Pd3PtGe2Si2 (Pm)

This crystal was built from Pt2GeSi (Pmc21; itself made from NiSi by substitution) by replacing 75% of the Pt by Pd in an ordered pattern.

The DFT code relaxed the cell in PBE, with the DFT code's soft PAW datasets, plane waves to 420 eV, Gaussian smearing of 0.1 eV. A copy was also relaxed with the machine-learned potential PET-MAD-S 1.6.

Computing times, on virtual CPUs of a shared Intel Xeon (Granite Rapids) server
Method | k-points | One run
PBE | 11×7×7 | 3.6 min on 2 CPUs
r2SCAN | 11×7×7 | 4.4 min on 1 CPU
PET-MAD-S 1.6 | n/a | under 1 s on 1 CPU
One run is the wall time to compute the 8-atom cell from scratch, at fixed geometry with those k-points, plus any analysis of its bands, orbitals and charges, which differs between methods.

The density of states is a broadened average over interpolated bands, and can be 20% or more from the value at the Fermi level itself.

data_Pd3PtGe2Si2
_symmetry_space_group_name_H-M 'Pm'
_symmetry_Int_Tables_number 6
_cell_length_a 5.698
_cell_length_b 3.601
_cell_length_c 6.207
_cell_angle_alpha 90
_cell_angle_beta 90.25
_cell_angle_gamma 90
loop_
_atom_site_label
_atom_site_fract_x
_atom_site_fract_y
_atom_site_fract_z
Si1 0.8093 0 0.6672
Si2 0.3188 0 0.333
Ge1 0.1788 0.5 0.8299
Ge2 0.6829 0.5 0.1681
Pt1 0.5032 0.5 0.5546
Pd1 0.5001 0 0.9386
Pd2 0.0042 0.5 0.4438
Pd3 0.0027 0 0.0648

Formation energy (eV/atom): PBE gives −0.508, PET-MAD-S 1.6 gives −0.491
Volume per atom (Å³): PBE gives 15.92, PET-MAD-S 1.6 gives 15.57
Bulk modulus (GPa): PET-MAD-S 1.6 gives 141
Density of states within 0.4 eV of E_F (states/eV per atom): PBE gives 0.29

It has no band gap in PBE.

At 0 K, PET-MAD-S 1.6 finds no imaginary vibration in a supercell of 64 atoms. Its PBE energy of mixing from Pt2GeSi and Pd2GeSi in the Pmc21 structure is −11 meV/atom.